Hexagonal W2Cr3N5 from first principles

This crystal was built from W2Mo3N5 (P-6m2; itself made from MoN by substitution) by replacing Mo by Cr.

Method
The geometry is from r2SCAN (VASP, 520 eV cutoff) under symmetry constraints. Single-point runs followed with RPA@r2SCAN (VASP). Values from PBEsol (VASP) follow a separate relaxation.

Computing times, on virtual CPUs of a shared AMD EPYC server
Method | k-points | One run
r2SCAN (VASP) | 13×13×2 | not given
r2SCAN (GPAW) | 13×13×2 | 3 min on 8 CPUs
PBEsol (VASP) | 13×13×2 | not given
SCAN (VASP) | 13×13×2 | not given
TM (VASP) | 13×13×2 | not given
RPA@r2SCAN (VASP) | n/a | not given
PBEsol+DMFT (w2dynamics) | 22×22×4 | not given
One run is the wall time to compute the 10-atom cell from scratch, at fixed geometry with those k-points, plus any analysis of its bands, orbitals and charges, which differs between methods. The RPA's time for a cell covers about twenty starts of its program, on the primitive cell and several k-meshes, which count as one run. DMFT's k-points and times are for primitive cells, which can have fewer atoms, and one run covers its bands and all the iterations of its loop.

The properties listed below are for a state with no moment on Cr. The RPA's numerical error is about 5 meV per atom in a crystal with a clear gap and 15 in one without, or at times three times that, so it doesn't resolve smaller differences. Its formation energies count from magnetic elements whose own energies can be 0.1 to 0.2 eV per atom off. The density of states is a broadened average over interpolated bands, and can be 20% or more from the value at the Fermi level itself.

Structure
{"space_group": "P-6m2 (No. 187)", "abc_angstrom": [2.791, 2.791, 13.415], "angles": [90, 90, 120], "sites": [["N", "2i", 0.6667, 0.3333, 0.0986], ["N", "2i", 0.6667, 0.3333, 0.3058], ["N", "1f", 0.6667, 0.3333, 0.5], ["Cr", "1a", 0, 0, 0], ["Cr", "2g", 0, 0, 0.4069], ["W", "2g", 0, 0, 0.2024]]}

Properties
Method | Formation energy (eV/atom) | Volume per atom (Å³) | Density of states at E_F (states/eV per atom)
r2SCAN | −0.349 | 9.05 | 0.81
PBEsol | −0.553 | 8.87 | 0.76
RPA@r2SCAN | −0.367 | n/a | n/a

It has no band gap in r2SCAN, and the states at the Fermi level are mainly Cr d. Dynamical mean-field theory (PBEsol+DMFT in w2dynamics; U = 5.7 eV and J = 0.7 eV on Cr d; a static U of 6 eV on N p) describes the paramagnet at 600 K. Such results depend on U and J, and some true Mott insulators stay metals. The paramagnet is a metal whose quasiparticles are damped, so its mass enhancement is rough. It has a mass enhancement of 2.1 and unscreened d moments of up to 1.7 μB. These are doubtful, since the loop parted the Cr sites' d counts by 0.4 electrons, which may be an artefact of its fixed density.

Stability
At 0 K, the machine-learned potential PET-OMat-S finds no imaginary vibration in a supercell of 40 atoms.